Relaxed structures: VPO5

In VPO5, one P atom in 4 was replaced by Si or Ge. All runs used one cell of 28 atoms, in which the atoms and the lattice relaxed.

VPO5 (Cc), relaxed in r2SCAN (VASP):
{"group": "Cc", "cell": {"a": 7.229, "b": 6.944, "c": 7.233, "beta": 116.9}, "sites": [["O", "4a", 0.0487, 0.4955, 0.0434], ["O", "4a", 0.102, 0.2437, 0.8009], ["O", "4a", 0.1992, 0.1588, 0.1997], ["O", "4a", 0.3083, 0.2452, 0.6086], ["O", "4a", 0.377, 0.4949, 0.8824], ["P", "4a", 0.2105, 0.3738, 0.7114], ["V", "4a", 0.0002, 0.2324, 0.0002]]}

VPO5 (Cc), relaxed in PBEsol (Quantum ESPRESSO):
{"group": "Cc", "cell": {"a": 7.234, "b": 7.011, "c": 7.265, "beta": 116.59}, "sites": [["O", "4a", 0.0471, 0.4927, 0.0447], ["O", "4a", 0.1027, 0.2467, 0.8025], ["O", "4a", 0.1978, 0.1598, 0.1979], ["O", "4a", 0.3071, 0.2481, 0.6068], ["O", "4a", 0.3793, 0.4979, 0.8817], ["P", "4a", 0.2109, 0.3774, 0.712], ["V", "4a", 0.0009, 0.2327, 0.0011]]}

Si substituting for P in VPO5 (Cc), 1 in 4, spin-polarized, relaxed in r2SCAN (VASP):
28
Lattice="-0.0004 7.0087 -0.0009 -7.2605 0.0007 0.0258 0.3169 -3.5054 6.4789" pbc="T T T"
O -3.49 -0.032 0.316
O -7.107 3.482 0.338
O -1.792 1.743 0.644
O -5.384 5.237 0.721
O -6.499 1.144 1.345
O -2.791 4.631 1.294
P -2.822 0.871 1.367
P -6.44 4.37 1.414
O -3.865 1.808 1.967
O -0.229 5.302 1.968
O -2.137 0.052 2.463
O -5.794 3.52 2.502
V -1.673 -1.619 3.247
V -5.281 1.838 3.264
O -5.118 0.074 3.473
O -1.398 3.542 3.508
O -3.352 -1.811 3.871
O -7.04 1.734 4.005
O -0.884 -1.105 4.537
Si -4.453 -0.891 4.608
O -4.494 2.364 4.552
P -0.818 2.647 4.614
O -1.924 1.78 5.198
O -5.601 -1.791 5.289
O -0.187 3.463 5.741
O -3.743 0.001 5.764
V -6.927 -1.879 6.498
V -3.307 1.573 6.487

Si substituting for P in VPO5 (Cc), 1 in 4, spin-polarized, relaxed in PBEsol (Quantum ESPRESSO):
28
Lattice="-0.0023 7.1244 -0.0033 -7.2396 0.0027 0.0142 0.3276 -3.5657 6.5526" pbc="T T T"
V -7.221 1.659 0.018
V -3.611 5.17 0.011
O -3.499 -0.072 0.331
O -7.113 3.506 0.35
O -1.792 1.733 0.63
O -5.38 5.29 0.702
O -6.476 1.166 1.33
O -2.791 4.709 1.29
P -2.801 0.836 1.374
P -6.414 4.396 1.418
O -3.838 1.774 2.013
O -0.218 5.327 2.024
O -2.073 0.014 2.457
O -5.723 3.543 2.492
V -1.663 -1.645 3.288
V -5.256 1.869 3.296
O -5.147 0.107 3.534
O -1.45 3.634 3.58
O -3.359 -1.773 3.876
O -7.03 1.825 3.991
O -0.884 -1.129 4.573
O -4.477 2.395 4.578
Si -4.441 -0.853 4.66
P -0.814 2.735 4.669
O -1.896 1.837 5.279
O -5.565 -1.775 5.364
O -3.699 0.04 5.803
O -0.141 3.552 5.784

Ge substituting for P in VPO5 (Cc), 1 in 4, spin-polarized, relaxed in r2SCAN (VASP):
28
Lattice="-0.0126 7.0368 -0.0372 -7.3073 0.0133 0.0209 0.3312 -3.5537 6.5343" pbc="T T T"
V -0.01 1.63 0.027
V -3.66 5.142 -0.01
O -3.452 -0.001 0.284
O -7.023 3.487 0.283
O -1.787 1.836 0.698
O -5.384 5.319 0.795
O -2.747 4.713 1.225
P -2.804 0.902 1.345
O -6.554 1.155 1.359
P -6.413 4.367 1.395
O -3.863 1.774 2.013
O -0.201 5.201 2.014
O -2.092 0.059 2.426
O -5.753 3.509 2.473
V -1.654 -1.559 3.225
V -5.282 1.837 3.251
O -5.284 0.078 3.445
O -1.463 3.552 3.548
O -3.337 -1.882 3.776
O 0.19 1.847 3.938
O -0.919 -1.055 4.546
O -4.529 2.303 4.584
Ge -4.534 -0.964 4.653
P -0.882 2.655 4.667
O -1.982 1.712 5.121
O -5.74 -2.016 5.287
O -0.334 3.43 5.845
O -3.769 -0.024 5.904

Ge substituting for P in VPO5 (Cc), 1 in 4, spin-polarized, relaxed in PBEsol (Quantum ESPRESSO):
28
Lattice="-0.0039 7.1272 -0.0215 -7.3029 0.0045 0.0121 0.3347 -3.5842 6.5673" pbc="T T T"
V -0.013 1.671 0.04
O -3.514 -0.039 0.31
O -7.104 3.515 0.33
O -1.819 1.782 0.662
O -5.375 5.306 0.743
O -2.736 4.769 1.234
P -2.834 0.86 1.372
O -6.57 1.19 1.368
P -6.426 4.405 1.418
O -3.882 1.784 2.013
O -0.178 5.327 2.023
O -2.106 0.027 2.453
O -5.763 3.541 2.504
V -1.652 -1.627 3.258
V -5.307 1.858 3.291
O -5.263 0.094 3.439
O -1.401 3.638 3.55
O -3.351 -1.907 3.777
O -7.073 1.849 4.038
O -0.935 -1.095 4.572
O -4.512 2.319 4.594
Ge -4.494 -0.926 4.656
P -0.833 2.744 4.676
O -1.954 1.835 5.202
O -5.708 -1.939 5.357
O -3.68 -0.001 5.894
O -0.245 3.536 5.85
V -3.291 1.607 6.554
